Relaxed structures: Ba2ZrTiO6

In Ba2ZrTiO6, every Ba atom was replaced by Sr or Pb. Each began in the structure of Ba2ZrTiO6, and the atoms and the lattice relaxed within its symmetry.

Pb2ZrTiO6 (P4/mmm), held on the lattice of Ba2ZrTiO6, relaxed in PBEsol:
{"group": "P4/mmm", "cell": {"a": 4.094, "c": 8.117}, "sites": [["O", "2e", 0, 0.5, 0.5], ["O", "2f", 0, 0.5, 0], ["O", "2g", 0, 0, 0.2366], ["Pb", "2h", 0.5, 0.5, 0.2346], ["Ti", "1a", 0, 0, 0], ["Zr", "1b", 0, 0, 0.5]]}
